Relaxed structures: PtNi5

In PtNi5, every Ni atom was replaced by Fe or Cu. Each began in the structure of PtNi5, and the atoms and the lattice relaxed within its symmetry.

PtFe5 (C2/m), held on the lattice of PtNi5, spin-polarized, relaxed in PBE:
{"group": "C2/m", "cell": {"a": 4.428, "b": 7.677, "c": 4.416, "beta": 109.37}, "sites": [["Fe", "2c", 0, 0, 0.5], ["Fe", "4g", 0, 0.1664, 0], ["Fe", "4h", 0, 0.3309, 0.5], ["Pt", "2b", 0, 0.5, 0]]}
